Crystal record: MgAg2SiTe4 (Ama2)

MgAg2SiTe4 was built from MgAg2GeTe4 (I-4; itself made from Cu2ZnGeTe4 by substitution) by replacing Ge by Si, then rearranging the Si and Ag atoms into a pattern of space group Ama2.

Method
We optimised the atoms and lattice with plane-wave PBEsol in VASP, keeping the symmetry. For comparison we relaxed it with the machine-learned potential SevenNet-0.

Computing times, on virtual CPUs of a shared server
Method | k-points | One run
PBEsol (VASP) | 5×5×4 | 3.4 min on 8 CPUs
SevenNet-0 | n/a | under 1 s on 1 CPU
One run is the wall time to compute the 16-atom cell from scratch, at fixed geometry with those k-points, plus any analysis of its bands, orbitals and charges, which differs between methods.

The density of states is a broadened average over interpolated bands, and can be 20% or more from the value at the Fermi level itself.

Structure
The crystal is orthorhombic (Ama2). Its primitive cell in POSCAR format:
MgAg2SiTe4
1.0
3.0958 3.098 -5.9463
3.0958 3.098 5.9463
6.6378 -6.6331 0
Mg Si Ag Te
2 2 4 8
Direct
0.9772 0.4849 0.75
0.5151 0.0228 0.25
0.4934 0.5066 0
0.4934 0.5066 0.5
0.9969 0.0031 0.5
0.9969 0.0031 0
0.9841 0.4934 0.25
0.5066 0.0159 0.75
0.3855 0.143 0.9952
0.857 0.6145 0.4952
0.857 0.6145 0.0048
0.3855 0.143 0.5048
0.3824 0.6105 0.25
0.8855 0.1044 0.75
0.3895 0.6176 0.75
0.8956 0.1145 0.25

Stability
At 0 K, SevenNet-0 finds no imaginary vibration in a supercell of 64 atoms. In PBEsol another ordering, of space group I-4, lies 97 meV/atom lower.

Properties
Property | Method and value
Formation energy (eV/atom) | PBEsol gives −0.128, SevenNet-0 gives −0.223
Volume per atom (Å³) | PBEsol gives 30.55, SevenNet-0 gives 32.61
Bulk modulus (GPa) | SevenNet-0 gives 38
Density of states within 0.4 eV of E_F (states/eV per atom) | PBEsol gives 0.32

It has no band gap in PBEsol, and the states at the Fermi level are mainly Te p and Ag d. With 6×6×5 k-points in place of 5×5×4, PBEsol gives a density of states within 0.4 eV of E_F of 0.36 states/eV per atom.